Relaxed structures: InSe

Biaxial strain was applied to InSe in the (0001) plane. Positive strain is tensile. The atoms and the rest of the lattice relaxed, so that the only stress is the imposed one.

InSe (P-6m2), -2% biaxial strain in the (0001) plane, relaxed in PBE+D3(BJ) (GPAW):
{"group": "P-6m2", "cell": {"a": 3.944, "c": 16.8}, "sites": [["In", "2g", 0, 0, 0.4173], ["In", "2h", "1/3", "2/3", 0.0827], ["Se", "2h", "1/3", "2/3", 0.3382], ["Se", "2i", "2/3", "1/3", 0.1619]]}

InSe (P-6m2), -1% biaxial strain in the (0001) plane, relaxed in PBE+D3(BJ) (GPAW):
{"group": "P-6m2", "cell": {"a": 3.984, "c": 16.681}, "sites": [["In", "2g", 0, 0, 0.4167], ["In", "2h", "1/3", "2/3", 0.0833], ["Se", "2h", "1/3", "2/3", 0.3383], ["Se", "2i", "2/3", "1/3", 0.1618]]}

InSe (P-6m2), +1% biaxial strain in the (0001) plane, relaxed in PBE+D3(BJ) (GPAW):
{"group": "P-6m2", "cell": {"a": 4.064, "c": 16.431}, "sites": [["In", "2g", 0, 0, 0.4153], ["In", "2h", "1/3", "2/3", 0.0848], ["Se", "2h", "1/3", "2/3", 0.3385], ["Se", "2i", "2/3", "1/3", 0.1616]]}

InSe (P-6m2), +2% biaxial strain in the (0001) plane, relaxed in PBE+D3(BJ) (GPAW):
{"group": "P-6m2", "cell": {"a": 4.105, "c": 16.277}, "sites": [["In", "2g", 0, 0, 0.4143], ["In", "2h", "1/3", "2/3", 0.0857], ["Se", "2h", "1/3", "2/3", 0.3384], ["Se", "2i", "2/3", "1/3", 0.1617]]}

InSe (P-6m2), +2% biaxial strain in the (0001) plane, other dimensions held, relaxed in PBE+D3(BJ) (GPAW):
{"group": "P-6m2", "cell": {"a": 4.105, "c": 16.558}, "sites": [["In", "2g", 0, 0, 0.4156], ["In", "2h", "1/3", "2/3", 0.0844], ["Se", "2h", "1/3", "2/3", 0.3404], ["Se", "2i", "2/3", "1/3", 0.1597]]}
